Relaxed structures: TlAg3Se2

Biaxial strain was applied to TlAg3Se2 in the (001) plane. Positive strain is tensile. The atoms and the rest of the lattice relaxed, so that the only stress is the imposed one.

TlAg3Se2 (C2/m), -0.8% biaxial strain in the (001) plane, relaxed in r2SCAN (VASP):
{"group": "C2/m", "cell": {"a": 16.361, "b": 4.295, "c": 8.943, "beta": 114.4}, "sites": [["Ag", "4i", 0.0561, 0, 0.4037], ["Ag", "4i", 0.0908, 0.5, 0.6499], ["Ag", "4i", 0.1869, 0.5, 0.4413], ["Se", "4i", 0.0171, 0.5, 0.2034], ["Se", "4i", 0.2025, 0, 0.7044], ["Tl", "4i", 0.1338, 0, 0.0511]]}

TlAg3Se2 (C2/m), -0.8% biaxial strain in the (001) plane, relaxed in PBE (VASP):
{"group": "C2/m", "cell": {"a": 16.478, "b": 4.341, "c": 9.098, "beta": 115.2}, "sites": [["Ag", "4i", 0.0536, 0, 0.399], ["Ag", "4i", 0.0912, 0.5, 0.6485], ["Ag", "4i", 0.1854, 0.5, 0.4379], ["Se", "4i", 0.0132, 0.5, 0.2003], ["Se", "4i", 0.2015, 0, 0.6982], ["Tl", "4i", 0.1345, 0, 0.0637]]}

TlAg3Se2 (C2/m), -1.6% biaxial strain in the (001) plane, relaxed in r2SCAN (VASP):
{"group": "C2/m", "cell": {"a": 16.229, "b": 4.261, "c": 9.025, "beta": 113.97}, "sites": [["Ag", "4i", 0.0556, 0, 0.4036], ["Ag", "4i", 0.0895, 0.5, 0.6506], ["Ag", "4i", 0.1867, 0.5, 0.4436], ["Se", "4i", 0.0185, 0.5, 0.2018], ["Se", "4i", 0.2018, 0, 0.7021], ["Tl", "4i", 0.1337, 0, 0.0524]]}

TlAg3Se2 (C2/m), -1.6% biaxial strain in the (001) plane, relaxed in PBE (VASP):
{"group": "C2/m", "cell": {"a": 16.345, "b": 4.306, "c": 9.2, "beta": 114.86}, "sites": [["Ag", "4i", 0.0531, 0, 0.3992], ["Ag", "4i", 0.0902, 0.5, 0.6494], ["Ag", "4i", 0.1851, 0.5, 0.4405], ["Se", "4i", 0.0143, 0.5, 0.199], ["Se", "4i", 0.2009, 0, 0.6955], ["Tl", "4i", 0.1341, 0, 0.0669]]}

TlAg3Se2 (C2/m), -2.4% biaxial strain in the (001) plane, relaxed in r2SCAN (VASP):
{"group": "C2/m", "cell": {"a": 16.097, "b": 4.226, "c": 9.108, "beta": 113.55}, "sites": [["Ag", "4i", 0.0552, 0, 0.4033], ["Ag", "4i", 0.0884, 0.5, 0.6514], ["Ag", "4i", 0.1863, 0.5, 0.4455], ["Se", "4i", 0.0199, 0.5, 0.2003], ["Se", "4i", 0.2012, 0, 0.6998], ["Tl", "4i", 0.1337, 0, 0.0533]]}

TlAg3Se2 (C2/m), -2.4% biaxial strain in the (001) plane, relaxed in PBE (VASP):
{"group": "C2/m", "cell": {"a": 16.213, "b": 4.271, "c": 9.281, "beta": 114.46}, "sites": [["Ag", "4i", 0.0529, 0, 0.3994], ["Ag", "4i", 0.0892, 0.5, 0.6502], ["Ag", "4i", 0.1849, 0.5, 0.4426], ["Se", "4i", 0.0156, 0.5, 0.198], ["Se", "4i", 0.2005, 0, 0.6938], ["Tl", "4i", 0.134, 0, 0.0679]]}

TlAg3Se2 (C2/m), -2.4% biaxial strain in the (001) plane, other dimensions held, relaxed in r2SCAN (VASP):
{"group": "C2/m", "cell": {"a": 16.097, "b": 4.226, "c": 8.826, "beta": 114.28}, "sites": [["Ag", "4i", 0.0558, 0, 0.4034], ["Ag", "4i", 0.0904, 0.5, 0.6533], ["Ag", "4i", 0.1872, 0.5, 0.4437], ["Se", "4i", 0.0187, 0.5, 0.1986], ["Se", "4i", 0.2042, 0, 0.7112], ["Tl", "4i", 0.1358, 0, 0.0466]]}

TlAg3Se2 (C2/m), -2.4% biaxial strain in the (001) plane, other dimensions held, relaxed in PBE (VASP):
{"group": "C2/m", "cell": {"a": 16.213, "b": 4.271, "c": 8.986, "beta": 115.12}, "sites": [["Ag", "4i", 0.0534, 0, 0.3989], ["Ag", "4i", 0.0908, 0.5, 0.6519], ["Ag", "4i", 0.1857, 0.5, 0.4399], ["Se", "4i", 0.0148, 0.5, 0.1952], ["Se", "4i", 0.2032, 0, 0.7053], ["Tl", "4i", 0.1368, 0, 0.0548]]}
